Relaxed structures: Hf4Se7Te

The amount of Cl in Hf4Se7Te was varied, by putting it in place of one Se atom (site 2 of 7) in cells of 36 and 12 atoms. In each cell the atoms and the lattice relaxed.

Cl substituting for Se (site 2 of 7) in Hf4Se7Te (P3m1), 4.76% Cl, relaxed in r2SCAN+D3(BJ) (VASP):
{"group": "P31m", "cell": {"a": 6.508, "c": 25.108}, "sites": [["Cl", "1a", 0, 0, 0.0638], ["Hf", "3c", 0, 0.6514, 0.0071], ["Hf", "3c", 0, 0.6666, 0.2527], ["Hf", "3c", 0, 0.6666, 0.7452], ["Hf", "3c", 0, 0.6667, 0.499], ["Se", "1a", 0, 0, 0.3142], ["Se", "1a", 0, 0, 0.5607], ["Se", "1a", 0, 0, 0.807], ["Se", "2b", "1/3", "2/3", 0.0698], ["Se", "2b", "1/3", "2/3", 0.3142], ["Se", "2b", "1/3", "2/3", 0.5607], ["Se", "2b", "1/3", "2/3", 0.8072], ["Se", "3c", 0, 0.3331, 0.1908], ["Se", "3c", 0, "1/3", 0.4373], ["Se", "3c", 0, 0.3334, 0.6837], ["Te", "3c", 0, 0.3279, 0.9344]]}

Cl substituting for Se (site 2 of 7) in Hf4Se7Te (P3m1), 4.76% Cl, relaxed in rev-vdW-DF2 (VASP):
{"group": "P31m", "cell": {"a": 6.489, "c": 24.98}, "sites": [["Cl", "1a", 0, 0, 0.0645], ["Hf", "3c", 0, 0.6523, 0.0068], ["Hf", "3c", 0, 0.6666, 0.2528], ["Hf", "3c", 0, 0.6666, 0.7454], ["Hf", "3c", 0, 0.6667, 0.4991], ["Se", "1a", 0, 0, 0.3157], ["Se", "1a", 0, 0, 0.5623], ["Se", "1a", 0, 0, 0.8087], ["Se", "2b", "1/3", "2/3", 0.0709], ["Se", "2b", "1/3", "2/3", 0.3158], ["Se", "2b", "1/3", "2/3", 0.5623], ["Se", "2b", "1/3", "2/3", 0.8089], ["Se", "3c", 0, 0.3331, 0.1894], ["Se", "3c", 0, 0.3333, 0.436], ["Se", "3c", 0, 0.3334, 0.6824], ["Te", "3c", 0, 0.3283, 0.9325]]}

Cl substituting for Se (site 2 of 7) in Hf4Se7Te (P3m1), 14.3% Cl, relaxed in r2SCAN+D3(BJ) (VASP):
12
Lattice="3.7348 0 0 -1.8674 3.2344 0 0 0 25.0067" pbc="T T T"
Hf 0 2.156 0.185
Cl 1.867 1.078 1.72
Se 0 0 4.704
Hf 0 2.156 6.277
Se 1.867 1.078 7.827
Se 0 0 10.913
Hf 0 2.156 12.472
Se 1.867 1.078 14.03
Se 0 0 17.113
Hf 0 2.156 18.665
Se 1.867 1.078 20.234
Te 0 0 23.397

Cl substituting for Se (site 2 of 7) in Hf4Se7Te (P3m1), 14.3% Cl, relaxed in rev-vdW-DF2 (VASP):
12
Lattice="3.7245 0 0 -1.8622 3.2255 0 0 0 24.8859" pbc="T T T"
Hf 0 2.15 0.164
Cl 1.862 1.075 1.716
Se 0 0 4.659
Hf 0 2.15 6.258
Se 1.862 1.075 7.837
Se 0 0 10.833
Hf 0 2.15 12.419
Se 1.862 1.075 14.006
Se 0 0 16.999
Hf 0 2.15 18.578
Se 1.862 1.075 20.178
Te 0 0 23.224
